Relaxed structures: InGaAlP3

Shear strain was applied to InGaAlP3 between [1-100] and [0001]. The strain is the decrease of the right angle between them, in hundredths of a radian. Indices refer to the conventional cell of the ordered crystal (P3m1). Only the atoms relaxed in the strained cells.

InGaAlP3 (P3m1), +1.2% shear strain between [1-100] and [0001], relaxed in PBE (VASP):
{"group": "Cm", "cell": {"a": 6.925, "b": 3.998, "c": 9.81, "beta": 90.69}, "sites": [["Al", "2a", 0.1662, 0.5, 0.6729], ["Ga", "2a", 0.0004, 0, 0.9932], ["In", "2a", 0.3346, 0, 0.3351], ["P", "2a", 0.0001, 0, 0.2352], ["P", "2a", 0.1664, 0.5, 0.9157], ["P", "2a", 0.3322, 0, 0.5978]]}

InGaAlP3 (P3m1), +2.4% shear strain between [1-100] and [0001], relaxed in PBE (VASP):
{"group": "Cm", "cell": {"a": 6.926, "b": 3.998, "c": 9.81, "beta": 91.38}, "sites": [["Al", "2a", 0.1657, 0.5, 0.6729], ["Ga", "2a", 0.0008, 0, 0.9932], ["In", "2a", 0.3359, 0, 0.3351], ["P", "2a", 0.0003, 0, 0.2352], ["P", "2a", 0.1661, 0.5, 0.9157], ["P", "2a", 0.331, 0, 0.5978]]}

InGaAlP3 (P3m1), +3.6% shear strain between [1-100] and [0001], relaxed in PBE (VASP):
{"group": "Cm", "cell": {"a": 6.926, "b": 3.998, "c": 9.811, "beta": 92.06}, "sites": [["Al", "2a", 0.1652, 0.5, 0.6728], ["Ga", "2a", 0.0013, 0, 0.9933], ["In", "2a", 0.3373, 0, 0.3352], ["P", "2a", 0.0005, 0, 0.2352], ["P", "2a", 0.1659, 0.5, 0.9157], ["P", "2a", 0.3298, 0, 0.5978]]}
